CdZr2Al (P4/mmm)

This crystal was derived from MgZr2Al (P4/mmm) by replacing Mg by Cd.

How was it computed?
The geometry is from r2SCAN (VASP, 450 eV cutoff) under symmetry constraints. Values from PBEsol (VASP) follow a separate relaxation.

Computing times, on virtual CPUs of a shared AMD EPYC server
Method | k-points | One run
r2SCAN (VASP) | 12×12×4 | 3.6 min on 1 CPU
PBEsol (VASP) | 12×12×4 | 63 s on 1 CPU
r2SCAN+rVV10 (VASP) | 12×12×4 | 4.1 min on 1 CPU
HSE06 (VASP) | 10×10×4 | 5.6 min on 16 CPUs
HSE12s (VASP) | 10×10×4 | 14 min on 16 CPUs
One run is the wall time to compute the 4-atom cell from scratch, at fixed geometry with those k-points, plus any analysis of its bands, orbitals and charges, which differs between methods. HSE06 (VASP) takes its exact exchange from every second k-point along each axis. HSE12s (VASP) takes its exact exchange from every second k-point along each axis.

The thermal expansion is from quasi-harmonic theory to first order, for the perfect crystal. Against 74 measured crystals, r2SCAN's mean coefficient was typically 10% off, and one time in ten 30% or more. PBEsol's was no worse, at 9% and 21%. The phonons were computed in supercells, with k-meshes of their own and a smearing of 0.3 eV. The learned potential's expansion is only a rough guide: typically 10% off PBEsol's, and at times a third or more. A metal's electrons add a small part, which the learned potential leaves out. The heat capacity is that of harmonic phonons and any free electrons at the static lattice, with the work of expansion. Against 65 measured crystals, the heat capacity in r2SCAN or PBEsol was typically 1.5% off, and one time in ten 5% or more.

Where are the atoms?
The crystal is tetragonal (P4/mmm). Its primitive cell in POSCAR format:
CdZr2Al
1.0
3.0099 0 0
0 3.0099 0
0 0 8.9317
Cd Al Zr
1 1 2
Direct
0 0 0
0 0 0.5
0.5 0.5 0.2727
0.5 0.5 0.7273

What does the calculation predict?
Property | Method and value
Formation energy (eV/atom) | r2SCAN gives −0.349, PBEsol gives −0.340
Volume per atom (Å³) | r2SCAN gives 20.23, PBEsol gives 19.64
Mean linear thermal expansion coefficient at 300 K (10⁻⁶/K) | r2SCAN gives 10.05, PBEsol gives 10.03
Heat capacity at constant pressure at 300 K (J/(K·mol of atoms)) | r2SCAN gives 24.2, PBEsol gives 24.2

It has no band gap in r2SCAN, and the states at the Fermi level are mainly Zr d. It has none in HSE06 or HSE12s either.

What is known of its stability?
At 0 K, r2SCAN finds no imaginary vibration at the zone centre.